Computed properties of RuRhAl2 (Pm)

The starting structure is that of RuAl (Pm-3m), with 1/2 of the Ru replaced by Rh in one ordered arrangement.

Method
Structure relaxed by r2SCAN in the program VASP. Relaxed separately: PBE (GPAW), the machine-learned potential SevenNet-l3i5 and PBEsol (VASP).

Computing times, on virtual CPUs of a shared server
Method | k-points | One run
r2SCAN (VASP) | 6×7×4 | not given
r2SCAN (GPAW) | 6×7×4 | 3.3 min on 8 CPUs
PBE (GPAW) | 6×7×4 | 2.5 min on 8 CPUs
PBEsol (VASP) | 6×7×4 | not given
rSCAN (GPAW) | 6×7×4 | 4.6 min on 8 CPUs
SevenNet-l3i5 | n/a | 1.4 s on 1 CPU
One run is the wall time to compute the 12-atom cell from scratch, at fixed geometry with those k-points, plus any analysis of its bands, orbitals and charges, which differs between methods.

The density of states is a broadened average over interpolated bands, and can be 20% or more from the value at the Fermi level itself.

Structure
The crystal is monoclinic (Pm). Its primitive cell in fractional coordinates:
a, b, c = 5.156, 4.21, 7.291 Å; α, β, γ = 90°, 90.01°, 90°
Al 0.0031 0 0.0029
Al 0.6707 0.5 0.1691
Al 0.3295 0 0.3337
Al 0.9998 0.5 0.4972
Al 0.6659 0 0.6644
Al 0.331 0.5 0.8328
Ru 0.1714 0.5 0.1642
Ru 0.8299 0 0.3335
Ru 0.165 0 0.6691
Rh 0.4985 0.5 0.5019
Rh 0.831 0.5 0.8333
Rh 0.5041 0 0.998

Properties
Method | Formation energy (eV/atom) | Volume per atom (Å³) | Bulk modulus (GPa) | Density of states within 0.4 eV of E_F (states/eV per atom)
r2SCAN | −1.003 | 13.19 | n/a | 0.31
PBE | −0.881 | 13.56 | n/a | 0.36
SevenNet-l3i5 | −0.936 | 13.49 | 197 | n/a
PBEsol | −0.896 | 13.13 | n/a | 0.35

It has no band gap in r2SCAN, and the states at the Fermi level are mainly Ru d and Rh d.

Stability
At 0 K, SevenNet-l3i5 finds no imaginary vibration in a supercell of 48 atoms.